Relaxed structures: MgO

The crystal structure of MgO was changed from wurtzite to P63/mmc, P42/mnm, zinc blende or rocksalt. The composition was held, and the atoms and the lattice relaxed within each structure's symmetry.

MgO (P63/mmc), relaxed in PBEsol (VASP):
{"group": "P6_3/mmc", "cell": {"a": 3.28, "c": 7.689}, "sites": [["Mg", "2b", 0, 0, 0.25], ["O", "2c", "1/3", "2/3", 0.25]]}
